Relaxed structures: Co6TiSiGe5

Hydrostatic pressure was applied to Co6TiSiGe5. The atoms and the lattice relaxed at each pressure.

Co6TiSiGe5 (P6mm), spin-polarized, unstable to distortion according to a learned potential, relaxed in LDA (CP2K):
{"group": "P6mm", "cell": {"a": 4.89, "c": 7.525}, "sites": [["Co", "3c", 0, 0.5, 0.2507], ["Co", "3c", 0, 0.5, 0.7519], ["Ge", "1a", 0, 0, 0.6617], ["Ge", "2b", "1/3", "2/3", 0.001], ["Ge", "2b", "1/3", "2/3", 0.5006], ["Si", "1a", 0, 0, 0.3288], ["Ti", "1a", 0, 0, 0.9985]]}

Co6TiSiGe5 (P6mm), at 5 GPa, spin-polarized, relaxed in PBEsol (GPAW):
{"group": "P6mm", "cell": {"a": 4.888, "c": 7.591}, "sites": [["Co", "3c", 0, 0.5, 0.2507], ["Co", "3c", 0, 0.5, 0.7522], ["Ge", "1a", 0, 0, 0.6601], ["Ge", "2b", "1/3", "2/3", 0.001], ["Ge", "2b", "1/3", "2/3", 0.5007], ["Si", "1a", 0, 0, 0.3296], ["Ti", "1a", 0, 0, 0.9983]]}

Co6TiSiGe5 (P6mm), at 5 GPa, spin-polarized, relaxed in LDA (CP2K):
{"group": "P6mm", "cell": {"a": 4.846, "c": 7.484}, "sites": [["Co", "3c", 0, 0.5, 0.2506], ["Co", "3c", 0, 0.5, 0.752], ["Ge", "1a", 0, 0, 0.6613], ["Ge", "2b", "1/3", "2/3", 0.001], ["Ge", "2b", "1/3", "2/3", 0.5006], ["Si", "1a", 0, 0, 0.3291], ["Ti", "1a", 0, 0, 0.9985]]}

Co6TiSiGe5 (P6mm), at 10 GPa, spin-polarized, relaxed in PBEsol (GPAW):
{"group": "P6mm", "cell": {"a": 4.848, "c": 7.553}, "sites": [["Co", "3c", 0, 0.5, 0.2506], ["Co", "3c", 0, 0.5, 0.7522], ["Ge", "1a", 0, 0, 0.6598], ["Ge", "2b", "1/3", "2/3", 0.0011], ["Ge", "2b", "1/3", "2/3", 0.5007], ["Si", "1a", 0, 0, 0.3298], ["Ti", "1a", 0, 0, 0.9983]]}

Co6TiSiGe5 (P6mm), at 10 GPa, spin-polarized, relaxed in LDA (CP2K):
{"group": "P6mm", "cell": {"a": 4.807, "c": 7.447}, "sites": [["Co", "3c", 0, 0.5, 0.2505], ["Co", "3c", 0, 0.5, 0.7521], ["Ge", "1a", 0, 0, 0.661], ["Ge", "2b", "1/3", "2/3", 0.0011], ["Ge", "2b", "1/3", "2/3", 0.5006], ["Si", "1a", 0, 0, 0.3294], ["Ti", "1a", 0, 0, 0.9984]]}

Co6TiSiGe5 (P6mm), at 15 GPa, spin-polarized, relaxed in PBEsol (GPAW):
{"group": "P6mm", "cell": {"a": 4.812, "c": 7.518}, "sites": [["Co", "3c", 0, 0.5, 0.2505], ["Co", "3c", 0, 0.5, 0.7523], ["Ge", "1a", 0, 0, 0.6596], ["Ge", "2b", "1/3", "2/3", 0.0011], ["Ge", "2b", "1/3", "2/3", 0.5007], ["Si", "1a", 0, 0, 0.33], ["Ti", "1a", 0, 0, 0.9983]]}

Co6TiSiGe5 (P6mm), at 15 GPa, spin-polarized, relaxed in LDA (CP2K):
{"group": "P6mm", "cell": {"a": 4.772, "c": 7.412}, "sites": [["Co", "3c", 0, 0.5, 0.2505], ["Co", "3c", 0, 0.5, 0.7522], ["Ge", "1a", 0, 0, 0.6607], ["Ge", "2b", "1/3", "2/3", 0.0011], ["Ge", "2b", "1/3", "2/3", 0.5006], ["Si", "1a", 0, 0, 0.3296], ["Ti", "1a", 0, 0, 0.9984]]}
